Crystal record: InGaSe2 (Fd-3m)

This crystal was derived from InSe (Fm-3m) by replacing 50% of the In by Ga in an ordered pattern, then rearranging the Ga and In atoms into a pattern of space group Fd-3m.

Our DFT code relaxed the cell in r2SCAN, with our DFT code's soft PAW datasets, plane waves to 500 eV, Gaussian smearing of 0.1 eV. That geometry also served for the hybrid HSE06 (our DFT code). A copy was also relaxed with PBEsol (our DFT code) and the machine-learned potential PET-OMat-S.

Computing times, on virtual CPUs of a shared AMD EPYC server
Method | k-points | One run
r2SCAN (our DFT code) | 5×5×5 | 66 s on 1 CPU
r2SCAN (GPAW) | 5×5×5 | not given
PBEsol (our DFT code) | 5×5×5 | 37 s on 1 CPU
r2SCAN-L (VASP) | 5×5×5 | not given
rSCAN (VASP) | 5×5×5 | not given
HSE06 (our DFT code) | 5×5×5 | 85 s on 12 CPUs
HISS (our DFT code) | 5×5×5 | 97 s on 12 CPUs
PET-OMat-S | n/a | under 1 s on 1 CPU
One run is the wall time to compute the 16-atom cell from scratch, at fixed geometry with those k-points, plus any analysis of its bands, orbitals and charges, which differs between methods.

HSE06 tends to make a metal's bands too wide and its moments too large, so a GGA is often nearer to measurement. The density of states is a broadened average over interpolated bands, and can be 20% or more from the value at the Fermi level itself.

The crystal is cubic, Fd-3m (No. 227, origin choice 1), with a = 11.438 Å. Its sites are Se 32e (0.1275, 0.1275, 0.3725); Ga 16d (0.1250, 0.1250, 0.6250); In 16c (0.1250, 0.1250, 0.1250).

At 0 K, PBEsol finds no imaginary vibration at the zone centre.

Property | Method and value
Formation energy (eV/atom) | r2SCAN gives −0.471, PBEsol gives −0.413, PET-OMat-S gives −0.413
Volume per atom (Å³) | r2SCAN gives 23.38, PBEsol gives 22.32, PET-OMat-S gives 24.24
Bulk modulus (GPa) | PBEsol gives 56, PET-OMat-S gives 39
Density of states within 0.4 eV of E_F (states/eV per atom) | r2SCAN gives 0.28, HSE06 gives 0.24, PBEsol gives 0.36
Shear modulus (GPa) | PBEsol gives 18, PET-OMat-S gives 20
Debye temperature from elasticity (K) | PBEsol gives 199, PET-OMat-S gives 213

It has no band gap in r2SCAN, and the states at the Fermi level are mainly Se p and Ga s. It has none in HSE06 either.

A sample of this composition has been made, with a cell that fits I4/mcm (quoted by Mobarak et al., 1997).